Crystal record: Mg2Cd3S2Se3 (Cm)

The starting structure is that of CdSe (F-43m), with 2/5 of the Se replaced by S and 2/5 of the Cd replaced by Mg in one ordered arrangement.

Method
Our DFT code relaxed the cell in HSE06, with our DFT code's soft PAW datasets, plane waves to 420 eV, Gaussian smearing of 0.02 eV. That geometry also served for r2SCAN+SOC (our DFT code). A copy was also relaxed with r2SCAN (our DFT code).

Computing times, on virtual CPUs of a shared AMD EPYC server
Method | k-points | One run
HSE06 (our DFT code) | 6×5×6 | 1.8 min on 8 CPUs
r2SCAN (our DFT code) | 6×5×6 | 2 min on 2 CPUs
MS-B86bl (VASP) | 6×5×6 | not given
r2SCAN+SOC (our DFT code) | 6×5×6 | 2.2 min on 4 CPUs
HISS (our DFT code) | 4×3×4 | 2.3 min on 2 CPUs
One run is the wall time to compute the 10-atom cell from scratch, at fixed geometry with those k-points, plus any analysis of its bands, orbitals and charges, which differs between methods. Semilocal runs correct the energies, forces and stresses of HISS (our DFT code) for a coarse k-mesh, and a single run's time leaves them out.

The formation energy's elemental references include the S8 molecule.

Properties
Property | HSE06 | r2SCAN | r2SCAN+SOC
Band gap (eV) | 2.13 | 1.71 | 1.68
Formation energy (eV/atom) | −1.053 | −1.089 | n/a
Volume per atom (Å³) | 26.38 | 26.28 | n/a
Harmonic-mean electron mass (m_e) | n/a | 0.180 | 0.179

In HSE06 the gap is nearly direct. PBEsol+D3(BJ) in the program VASP disagrees on the band gap, giving 1.08 eV. PBEsol in our DFT code disagrees on the band gap, giving 1.14 eV.

Stability
At 0 K, PBEsol in our DFT code finds no imaginary vibration at the zone centre.

Structure
{"space_group": "Cm (No. 8)", "abc_angstrom": [21.89, 4.212, 5.94], "angles": [90, 105.56, 90], "sites": [["Mg", "2a", 0.0024, 0, 0.0176], ["Mg", "2a", 0.4059, 0, 0.3966], ["S", "2a", 0.0942, 0, 0.8533], ["S", "2a", 0.4989, 0, 0.2382], ["Se", "2a", 0.6961, 0, 0.4534], ["Se", "2a", 0.3033, 0, 0.0602], ["Se", "2a", 0.9075, 0, 0.6473], ["Cd", "2a", 0.5928, 0, 0.6066], ["Cd", "2a", 0.1961, 0, 0.1854], ["Cd", "2a", 0.803, 0, 0.7912]]}